Relaxed structures: Pb2ZrTiO6

Biaxial strain was applied to Pb2ZrTiO6 in the (001) plane. Positive strain is tensile. The atoms and the rest of the lattice relaxed, so that the only stress is the imposed one.

Pb2ZrTiO6 (P4mm), -0.8% biaxial strain in the (001) plane, relaxed in PBEsol (Quantum ESPRESSO):
{"group": "P4mm", "cell": {"a": 3.958, "c": 8.558}, "sites": [["O", "1b", 0.5, 0.5, 0.5209], ["O", "1b", 0.5, 0.5, 0.9931], ["O", "2c", 0, 0.5, 0.2313], ["O", "2c", 0, 0.5, 0.7544], ["Pb", "1a", 0, 0, 0.0478], ["Pb", "1a", 0, 0, 0.5785], ["Ti", "1b", 0.5, 0.5, 0.7867], ["Zr", "1b", 0.5, 0.5, 0.2918]]}

Pb2ZrTiO6 (P4mm), +0.8% biaxial strain in the (001) plane, relaxed in PBEsol (Quantum ESPRESSO):
{"group": "P4mm", "cell": {"a": 4.022, "c": 8.331}, "sites": [["O", "1b", 0.5, 0.5, 0.5225], ["O", "1b", 0.5, 0.5, 0.9962], ["O", "2c", 0, 0.5, 0.2334], ["O", "2c", 0, 0.5, 0.7557], ["Pb", "1a", 0, 0, 0.0463], ["Pb", "1a", 0, 0, 0.5773], ["Ti", "1b", 0.5, 0.5, 0.7832], ["Zr", "1b", 0.5, 0.5, 0.2862]]}

Pb2ZrTiO6 (P4mm), +1.6% biaxial strain in the (001) plane, other dimensions held, relaxed in PBEsol (Quantum ESPRESSO) (doubtful):
{"group": "P4mm", "cell": {"a": 4.054, "c": 8.432}, "sites": [["O", "1b", 0.5, 0.5, 0.5194], ["O", "1b", 0.5, 0.5, 0.9931], ["O", "2c", 0, 0.5, 0.2331], ["O", "2c", 0, 0.5, 0.7545], ["Pb", "1a", 0, 0, 0.0507], ["Pb", "1a", 0, 0, 0.5811], ["Ti", "1b", 0.5, 0.5, 0.7835], ["Zr", "1b", 0.5, 0.5, 0.2869]]}
